Crystal record: HgZnGa4S8 (C2)

The starting structure is that of ZnGa2S4 (I-42m), with half of the Zn replaced by Hg in one ordered arrangement.

How was it computed?
VASP relaxed the cell in PBE, with PBE PAW potentials (S, Zn, Ga_d, Hg), a 450 eV cutoff, Gaussian smearing of 0.02 eV. That geometry also served for the hybrid HSE06@PBE (GPAW). A copy was also relaxed with the machine-learned potential PET-OMAD-S.

Computing times, on virtual CPUs of a shared server
Method | k-points | One run
PBE (VASP) | 6×6×3 | not given
r2SCAN (GPAW) | 6×6×3 | 14 min on 8 CPUs
HSE06@PBE (GPAW) | 3×3×2 | 2.9 min on 4 CPUs
PET-OMAD-S | n/a | under 1 s on 1 CPU
One run is the wall time to compute the 14-atom cell from scratch, at fixed geometry with those k-points, plus any analysis of its bands, orbitals and charges, which differs between methods.

Spin-orbit coupling is left out of the properties listed below, though the crystal holds Hg. The formation energy's elemental references include the S8 molecule.

Where are the atoms?
Monoclinic, C2 (No. 5), with a = 12.434 Å, b = 5.263 Å, c = 10.522 Å, β = 114.9°
S 4c (0.1230, 0.238, 0.6898), 4c (0.3764, 0.253, 0.5697), 4c (0.1321, 0.223, 0.2075), 4c (0.3682, 0.286, 0.0714)
Zn 2b (0, 0.498, 1/2)
Ga 4c (0.2538, 0.498, 0.3799), 4c (0.2539, 0.002, 0.1299)
Hg 2a (0, 0.500, 0)

What does the calculation predict?
Property | Method and value
Band gap (eV) | PBE gives 1.64, HSE06@PBE gives 2.58
Formation energy (eV/atom) | PBE gives −0.617, PET-OMAD-S gives −0.659
Volume per atom (Å³) | PBE gives 22.30, PET-OMAD-S gives 20.97
Bulk modulus (GPa) | PET-OMAD-S gives 44
Harmonic-mean electron mass (m_e) | PBE gives 0.207
Harmonic-mean hole mass (m_e) | PBE gives 0.48

In PBE the gap is direct; the valence edge is mainly S p.

What is known of its stability?
At 0 K, PET-OMAD-S finds no imaginary vibration in a supercell of 56 atoms.